Relaxed structures: GeSi3O8

In GeSi3O8, one Si atom in 6 (site 2 of 2) was replaced by B, Al or Ga. All runs used one cell of 24 atoms, in which the atoms and the lattice relaxed.

B substituting for Si (site 2 of 2) in GeSi3O8 (Cmmm), 1 in 6, relaxed in r2SCAN (VASP):
24
Lattice="0 -6.0291 -0.035 6.0039 0 0 3.002 -2.9829 5.4509" pbc="T T T"
Si 2.999 -6.006 0.009
O 1.837 -2.983 -0.018
O 4.161 -2.983 -0.018
Si 6.001 -2.993 -0.004
O 1.246 -6.014 0.071
O 4.753 -6.014 0.071
Si 6.001 -5.988 1.232
O 2.999 -4.798 1.315
O 6.001 -4.172 1.302
Si 2.999 -2.987 1.284
O 6.001 -1.814 1.315
O 2.999 -1.215 1.338
Ge 2.999 -6.064 2.726
O 4.887 -5.992 2.709
O 7.115 -5.992 2.709
O 1.92 -3.037 2.729
O 4.079 -3.037 2.729
Ge 6.001 -2.996 2.757
B 2.999 -3.424 3.603
O 6.001 -7.811 4.124
Si 6.001 -5.999 4.064
O 2.999 -4.705 4.121
O 2.999 -7.081 4.181
O 6.001 -4.173 4.161

B substituting for Si (site 2 of 2) in GeSi3O8 (Cmmm), 1 in 6, relaxed in PBEsol (VASP):
24
Lattice="0 -6.0417 -0.0255 6.0064 0 0 3.0032 -2.9975 5.4256" pbc="T T T"
O 1.21 -6.036 0
Si 3 -6.029 -0.002
O 4.791 -6.036 0
O 1.838 -2.997 -0.005
O 4.163 -2.997 -0.005
Si 6.004 -2.996 -0.009
Si 6.004 -6.009 1.229
O 3 -4.822 1.299
O 6.004 -4.189 1.291
Si 3 -3.004 1.327
O 6.004 -1.817 1.305
O 3 -1.21 1.319
Ge 3 -6.059 2.716
O 4.891 -6.011 2.686
O 7.116 -6.011 2.686
Ge 6.004 -3.009 2.739
O 1.923 -3.04 2.756
O 4.078 -3.04 2.756
B 3 -3.355 3.757
O 6.004 -7.831 4.111
Si 6.004 -6.021 4.055
O 3 -4.74 4.109
O 6.004 -4.2 4.14
O 3 -7.12 4.153

Al substituting for Si (site 2 of 2) in GeSi3O8 (Cmmm), 1 in 6, relaxed in r2SCAN (VASP):
24
Lattice="0 -6.0294 0 6.024 0 0 3.012 -3.0147 5.4929" pbc="T T T"
Si 3.012 -6.029 0.023
O 1.214 -6.029 0.077
O 4.81 -6.029 0.077
Si 6.024 -6.029 1.347
O 3.012 -4.829 1.326
O 6.024 -4.215 1.287
O 6.024 -1.815 1.287
O 3.012 -1.201 1.326
Si 3.012 -3.015 1.358
O 1.856 -3.015 2.666
O 4.168 -3.015 2.666
Ge 6.024 -3.015 2.728
Ge 3.012 -6.029 2.768
O 4.911 -6.029 2.754
O 7.137 -6.029 2.754
Si 6.024 -6.029 4.139
Al 3.012 -3.015 4.133
O 6.024 -7.854 4.187
O 3.012 -7.197 4.192
O 3.012 -4.862 4.192
O 6.024 -4.204 4.187
Si 3.012 -6.029 5.473
O 4.864 -6.029 5.485
O 7.184 -6.029 5.485

Al substituting for Si (site 2 of 2) in GeSi3O8 (Cmmm), 1 in 6, relaxed in PBEsol (VASP):
24
Lattice="0 -6.0448 0 6.0378 0 0 3.0189 -3.0224 5.5131" pbc="T T T"
Si 3.019 -6.045 0.024
O 1.217 -6.045 0.077
O 4.821 -6.045 0.077
O 3.019 -4.841 1.331
O 6.038 -4.226 1.291
O 6.038 -1.819 1.291
O 3.019 -1.204 1.331
Si 6.038 -6.045 1.352
Si 3.019 -3.022 1.362
O 1.861 -3.022 2.677
O 4.177 -3.022 2.677
Ge 6.038 -3.022 2.738
Ge 3.019 -6.045 2.779
O 4.923 -6.045 2.763
O 7.153 -6.045 2.763
Al 3.019 -3.022 4.148
O 6.038 -7.875 4.203
O 3.019 -7.216 4.207
Si 6.038 -6.045 4.154
O 3.019 -4.874 4.207
O 6.038 -4.215 4.203
Si 3.019 -6.045 5.493
O 4.875 -6.045 5.505
O 7.201 -6.045 5.505

Ga substituting for Si (site 2 of 2) in GeSi3O8 (Cmmm), 1 in 6, relaxed in r2SCAN (VASP):
24
Lattice="0 -6.0703 0 6.0478 0 0 3.0239 -3.0352 5.5291" pbc="T T T"
Si 3.024 -6.07 0.032
O 1.241 -6.07 0.135
O 4.807 -6.07 0.135
O 3.024 -4.861 1.339
O 6.048 -4.242 1.29
Si 3.024 -3.035 1.343
O 6.048 -1.828 1.29
O 3.024 -1.209 1.339
Si 6.048 -6.07 1.378
O 1.845 -3.035 2.627
O 4.203 -3.035 2.627
Ge 6.048 -3.035 2.74
Ge 3.024 -6.07 2.781
O 4.934 -6.07 2.779
O 7.162 -6.07 2.779
O 6.048 -7.917 4.214
O 3.024 -7.215 4.219
Si 6.048 -6.07 4.166
O 3.024 -4.926 4.219
O 6.048 -4.223 4.214
Ga 3.024 -3.035 4.161
Si 3.024 -6.07 5.514
O 4.889 -6.07 5.514
O 7.206 -6.07 5.514

Ga substituting for Si (site 2 of 2) in GeSi3O8 (Cmmm), 1 in 6, relaxed in PBEsol (VASP):
24
Lattice="0 -6.0816 0 6.0613 0 0 3.0306 -3.0408 5.5475" pbc="T T T"
Si 3.031 -6.082 0.032
O 1.242 -6.082 0.133
O 4.819 -6.082 0.133
O 3.031 -4.87 1.343
O 6.061 -4.25 1.294
Si 3.031 -3.041 1.347
O 6.061 -1.831 1.294
O 3.031 -1.212 1.343
Si 6.061 -6.082 1.381
O 1.851 -3.041 2.639
O 4.21 -3.041 2.639
Ge 6.061 -3.041 2.75
Ge 3.031 -6.082 2.791
O 4.945 -6.082 2.788
O 7.177 -6.082 2.788
O 6.061 -7.931 4.229
O 3.031 -7.23 4.233
Si 6.061 -6.082 4.18
O 3.031 -4.933 4.233
O 6.061 -4.232 4.229
Ga 3.031 -3.041 4.175
Si 3.031 -6.082 5.533
O 4.899 -6.082 5.533
O 7.223 -6.082 5.533

Ga substituting for Si (site 2 of 2) in GeSi3O8 (Cmmm), 1 in 6, relaxed in PBE (GPAW):
24
Lattice="0 -6.1817 0 6.1484 0 0 3.0742 -3.0908 5.5993" pbc="T T T"
Si 3.074 -6.182 0.034
O 1.258 -6.182 0.146
O 4.891 -6.182 0.146
O 6.148 -4.314 1.305
O 6.148 -1.868 1.305
Si 6.148 -6.182 1.4
O 3.074 -4.957 1.355
Si 3.074 -3.091 1.356
O 3.074 -1.225 1.355
O 1.879 -3.091 2.651
O 4.269 -3.091 2.651
Ge 3.074 -6.182 2.815
O 5.022 -6.182 2.816
O 7.275 -6.182 2.816
Ge 6.148 -3.091 2.773
Si 6.148 -6.182 4.219
Ga 3.074 -3.091 4.214
O 6.148 -8.071 4.268
O 3.074 -7.336 4.274
O 3.074 -5.027 4.274
O 6.148 -4.292 4.268
Si 3.074 -6.182 5.585
O 4.978 -6.182 5.582
O 7.319 -6.182 5.582
